Relaxed structures: Ag7Pb

In Ag7Pb, every Ag atom was replaced by Pd or Au. Each began in the structure of Ag7Pb, and the atoms and the lattice relaxed within its symmetry.

Ag7Pb (Fm-3m), relaxed in LDA (our DFT code):
{"group": "Fm-3m", "cell": {"a": 8.193}, "sites": [["Ag", "4a", 0, 0, 0], ["Ag", "24d", 0, 0.25, 0.25], ["Pb", "4b", 0, 0, 0.5]]}

Ag7Pb (Fm-3m), relaxed in mBEEF (VASP):
{"group": "Fm-3m", "cell": {"a": 8.429}, "sites": [["Ag", "4a", 0, 0, 0], ["Ag", "24d", 0, 0.25, 0.25], ["Pb", "4b", 0, 0, 0.5]]}

Ag7Pb (Fm-3m), relaxed in WC (SIESTA):
{"group": "Fm-3m", "cell": {"a": 8.312}, "sites": [["Ag", "4a", 0, 0, 0], ["Ag", "24d", 0, 0.25, 0.25], ["Pb", "4b", 0, 0, 0.5]]}

Pd7Pb (Fm-3m), relaxed in PBEsol (VASP):
{"group": "Fm-3m", "cell": {"a": 7.91}, "sites": [["Pb", "4b", 0, 0, 0.5], ["Pd", "4a", 0, 0, 0], ["Pd", "24d", 0, 0.25, 0.25]]}

Pd7Pb (Fm-3m), relaxed in LDA (our DFT code):
{"group": "Fm-3m", "cell": {"a": 7.836}, "sites": [["Pb", "4b", 0, 0, 0.5], ["Pd", "4a", 0, 0, 0], ["Pd", "24d", 0, 0.25, 0.25]]}

Pd7Pb (Fm-3m), relaxed in r2SCAN+rVV10 (VASP):
{"group": "Fm-3m", "cell": {"a": 7.946}, "sites": [["Pb", "4b", 0, 0, 0.5], ["Pd", "4a", 0, 0, 0], ["Pd", "24d", 0, 0.25, 0.25]]}

Pd7Pb (Fm-3m), relaxed in mBEEF (VASP):
{"group": "Fm-3m", "cell": {"a": 7.941}, "sites": [["Pb", "4b", 0, 0, 0.5], ["Pd", "4a", 0, 0, 0], ["Pd", "24d", 0, 0.25, 0.25]]}

Pd7Pb (Fm-3m), relaxed in HSE06 (our DFT code):
{"group": "Fm-3m", "cell": {"a": 7.971}, "sites": [["Pb", "4b", 0, 0, 0.5], ["Pd", "4a", 0, 0, 0], ["Pd", "24d", 0, 0.25, 0.25]]}

Au7Pb (Fm-3m), relaxed in PBEsol (VASP):
{"group": "Fm-3m", "cell": {"a": 8.341}, "sites": [["Au", "4a", 0, 0, 0], ["Au", "24d", 0, 0.25, 0.25], ["Pb", "4b", 0, 0, 0.5]]}

Au7Pb (Fm-3m), relaxed in LDA (our DFT code):
{"group": "Fm-3m", "cell": {"a": 8.266}, "sites": [["Au", "4a", 0, 0, 0], ["Au", "24d", 0, 0.25, 0.25], ["Pb", "4b", 0, 0, 0.5]]}

Au7Pb (Fm-3m), relaxed in r2SCAN+rVV10 (VASP):
{"group": "Fm-3m", "cell": {"a": 8.396}, "sites": [["Au", "4a", 0, 0, 0], ["Au", "24d", 0, 0.25, 0.25], ["Pb", "4b", 0, 0, 0.5]]}

Au7Pb (Fm-3m), relaxed in mBEEF (VASP):
{"group": "Fm-3m", "cell": {"a": 8.349}, "sites": [["Au", "4a", 0, 0, 0], ["Au", "24d", 0, 0.25, 0.25], ["Pb", "4b", 0, 0, 0.5]]}

Au7Pb (Fm-3m), relaxed in HSE06 (our DFT code):
{"group": "Fm-3m", "cell": {"a": 8.435}, "sites": [["Au", "4a", 0, 0, 0], ["Au", "24d", 0, 0.25, 0.25], ["Pb", "4b", 0, 0, 0.5]]}

Au7Pb (Fm-3m), relaxed in WC (SIESTA):
{"group": "Fm-3m", "cell": {"a": 8.351}, "sites": [["Au", "4a", 0, 0, 0], ["Au", "24d", 0, 0.25, 0.25], ["Pb", "4b", 0, 0, 0.5]]}

Pd7Pb (Fm-3m), held on the lattice of Ag7Pb, relaxed in r2SCAN (our DFT code):
{"group": "Fm-3m", "cell": {"a": 8.41}, "sites": [["Pb", "4b", 0, 0, 0.5], ["Pd", "4a", 0, 0, 0], ["Pd", "24d", 0, 0.25, 0.25]]}

Pd7Pb (Fm-3m), held on the lattice of Ag7Pb, relaxed in PBEsol (VASP):
{"group": "Fm-3m", "cell": {"a": 8.3}, "sites": [["Pb", "4b", 0, 0, 0.5], ["Pd", "4a", 0, 0, 0], ["Pd", "24d", 0, 0.25, 0.25]]}

Pd7Pb (Fm-3m), held on the lattice of Ag7Pb, relaxed in LDA (our DFT code):
{"group": "Fm-3m", "cell": {"a": 8.193}, "sites": [["Pb", "4b", 0, 0, 0.5], ["Pd", "4a", 0, 0, 0], ["Pd", "24d", 0, 0.25, 0.25]]}

Pd7Pb (Fm-3m), held on the lattice of Ag7Pb, relaxed in r2SCAN+rVV10 (VASP):
{"group": "Fm-3m", "cell": {"a": 8.355}, "sites": [["Pb", "4b", 0, 0, 0.5], ["Pd", "4a", 0, 0, 0], ["Pd", "24d", 0, 0.25, 0.25]]}

Pd7Pb (Fm-3m), held on the lattice of Ag7Pb, relaxed in mBEEF (VASP):
{"group": "Fm-3m", "cell": {"a": 8.429}, "sites": [["Pb", "4b", 0, 0, 0.5], ["Pd", "4a", 0, 0, 0], ["Pd", "24d", 0, 0.25, 0.25]]}

Pd7Pb (Fm-3m), held on the lattice of Ag7Pb, relaxed in HSE06 (our DFT code):
{"group": "Fm-3m", "cell": {"a": 8.468}, "sites": [["Pb", "4b", 0, 0, 0.5], ["Pd", "4a", 0, 0, 0], ["Pd", "24d", 0, 0.25, 0.25]]}
